Trigonal Pb3Zn3Sb2WO14 from first principles

Pb3Zn3Sb2WO14 was built from Pb3Zn3P2WO14 (P321) by replacing P by Sb.

Method
Structure relaxed by PBE in the program VASP. Also run on that structure: the hybrid HSE06@PBE (GPAW) and mBJ (VASP). Relaxed separately: the machine-learned potential PET-MAD-S 1.6.

Computing times, on virtual CPUs of a shared server
Method | k-points | One run
PBE (VASP) | 3×3×4 | not given
mBJ (VASP) | 3×3×4 | not given
HSE06@PBE (GPAW) | 2×2×2 | 7.6 min on 8 CPUs
PET-MAD-S 1.6 | n/a | under 1 s on 1 CPU
One run is the wall time to compute the 23-atom cell from scratch, at fixed geometry with those k-points, plus any analysis of its bands, orbitals and charges, which differs between methods.

Spin-orbit coupling is left out of the properties listed below, though the crystal holds Pb and W.

Structure
The crystal is trigonal, P321 (No. 150), with a = 8.952 Å, c = 5.327 Å. Its sites are O 6g (0.2030, 0.1173, 0.212), 2d (2/3, 1/3, 0.183), 6g (0.1845, 0.4445, 0.318); Sb 2d (1/3, 2/3, 0.462); Zn 3f (0, 0.2394, 1/2); W 1a (0, 0, 0); Pb 3e (0, 0.6208, 0). Zn has 4 O at 1.98 to 2.00 Å; Sb has 4 O at 1.89 to 1.92 Å; W has 6 O at 1.94 Å.

Stability
At 0 K, PET-MAD-S 1.6 finds it unstable, with imaginary vibration at the zone centre (down to 25i cm⁻¹).

Properties
Band gap (eV): PBE gives 2.35, HSE06@PBE gives 3.56, mBJ gives 3.69
Formation energy (eV/atom): PBE gives −1.433
Volume per atom (Å³): PBE gives 16.07, PET-MAD-S 1.6 gives 15.33
Harmonic-mean electron mass (m_e): PBE gives 1.267, mBJ gives 1.481
Harmonic-mean hole mass (m_e): PBE gives 2.38

In PBE the gap is indirect; the valence edge is mainly O p.